Trigonal CuScTe2 from first principles

CuScTe2 was modelled from CuInTe2 (R3m) by replacing In by Sc.

We optimised the atoms and lattice with plane-wave r2SCAN in our DFT code, keeping the symmetry. We then ran G0W0@r2SCAN (VASP) on the result. For comparison we relaxed it with PBEsol (our DFT code).

Computing times, on virtual CPUs of a shared AMD EPYC server
Method | k-points | One run
r2SCAN (our DFT code) | 9×9×9 | 68 s on 1 CPU
r2SCAN (VASP) | 9×9×9 | not given
PBEsol (our DFT code) | 9×9×9 | 42 s on 1 CPU
MVS (VASP) | 9×9×9 | not given
TPSS (VASP) | 9×9×9 | not given
HSE06 (our DFT code) | 9×9×9 | 90 s on 8 CPUs
G0W0@r2SCAN (VASP) | 4×4×4 | not given
evGW@r2SCAN (VASP) | 3×3×3 | not given
One run is the wall time to compute the 4-atom cell from scratch, at fixed geometry with those k-points, plus any analysis of its bands, orbitals and charges, which differs between methods.

A machine-learned potential finds that this structure, once disturbed, distorts and gains at least 147 meV per atom. The G0W0@r2SCAN gap is rough, as its basis and k-mesh aren't fully converged. Spin-orbit coupling is left out of the properties listed below, though the crystal holds Te.

data_CuScTe2
_symmetry_space_group_name_H-M 'R3m'
_symmetry_Int_Tables_number 160
_cell_length_a 4.415
_cell_length_b 4.415
_cell_length_c 21.413
_cell_angle_alpha 90
_cell_angle_beta 90
_cell_angle_gamma 120
loop_
_atom_site_label
_atom_site_fract_x
_atom_site_fract_y
_atom_site_fract_z
Cu1 0 0 0.0055
Sc1 0 0 0.483
Te1 0 0 0.3569
Te2 0 0 0.8749

Sc has 4 Te at 2.70 to 2.84 Å; Cu has 4 Te at 2.58 to 2.80 Å.

At 0 K, r2SCAN finds no imaginary vibration at the zone centre, though PBEsol finds it unstable against strain.

Property | r2SCAN | G0W0@r2SCAN | PBEsol
Band gap (eV) | 0.37 | 0.88 | 0.25
Formation energy (eV/atom) | −0.716 | n/a | −0.525
Volume per atom (Å³) | 30.13 | n/a | 28.91
Harmonic-mean electron mass (m_e) | 1.839 | n/a | n/a
Harmonic-mean hole mass (m_e) | 0.57 | n/a | n/a
Highest TO phonon at Γ (cm⁻¹) | 290 | n/a | 288

In r2SCAN the gap is indirect; the valence edge is mainly Te p, Cu d and Sc d; the conduction edge is mainly Sc d. evGW@r2SCAN tends to overestimate gaps. The self-consistent evGW@r2SCAN in the program VASP gives a band gap of 1.17 eV.